Crystal record: RbKTl2BrCl3 (Pm)

RbKTl2BrCl3 was built from RbKTl2Cl4 (P2/m) by replacing 25% of the Cl by Br in an ordered pattern.

Structure relaxed by HSE06 in a DFT program. Relaxed separately: r2SCAN, the machine-learned potential PET-MAD-S 1.6 and PBEsol.

Computing times, on virtual CPUs of a shared Intel Xeon server
Method | k-points | One run
HSE06 | 3×5×3 | 95 s on 2 CPUs
PBEsol | 3×5×3 | 49 s on 1 CPU
r2SCAN | 3×5×3 | 81 s on 1 CPU
PET-MAD-S 1.6 | n/a | under 1 s on 1 CPU
One run is the wall time to compute the 8-atom cell from scratch, at fixed geometry with those k-points, plus any analysis of its bands, orbitals and charges, which differs between methods.

Spin-orbit coupling is left out of the properties listed below, though the crystal holds Tl. The formation energy's elemental references include the Br2 molecule.

The crystal is monoclinic, Pm (No. 6), with a = 8.077 Å, b = 4.650 Å, c = 8.078 Å, β = 109.6°. Its sites are Br 1a (0.747, 0, 0.252); Cl 1a (0.260, 0, 0.759), 1b (0.253, 1/2, 0.247), 1b (0.743, 1/2, 0.750); K 1b (0.492, 1/2, 0.991); Rb 1a (0.003, 0, 0.993); Tl 1b (0.008, 1/2, 0.505), 1a (0.495, 0, 0.503). Rb has 1 Br at 3.40 and 5 Cl at 3.25 to 3.30 Å; K has 2 Br at 3.34 and 4 Cl at 3.18 to 3.27 Å.

At 0 K, HSE06 finds no imaginary vibration at the zone centre.

Band gap (eV): HSE06 gives 4.49, r2SCAN gives 3.94, PBEsol gives 3.33
Formation energy (eV/atom): HSE06 gives −1.541, r2SCAN gives −1.663, PET-MAD-S 1.6 gives −1.683, PBEsol gives −1.450
Volume per atom (Å³): HSE06 gives 35.72, r2SCAN gives 34.66, PET-MAD-S 1.6 gives 34.66, PBEsol gives 33.34
Mean static permittivity: PBEsol gives 11.7
Bulk modulus (GPa): PET-MAD-S 1.6 gives 18, PBEsol gives 19
Harmonic-mean electron mass (m_e): r2SCAN gives 0.489, PBEsol gives 0.454
Long-wavelength refractive index: PBEsol gives 1.82

In HSE06 the gap is nearly direct.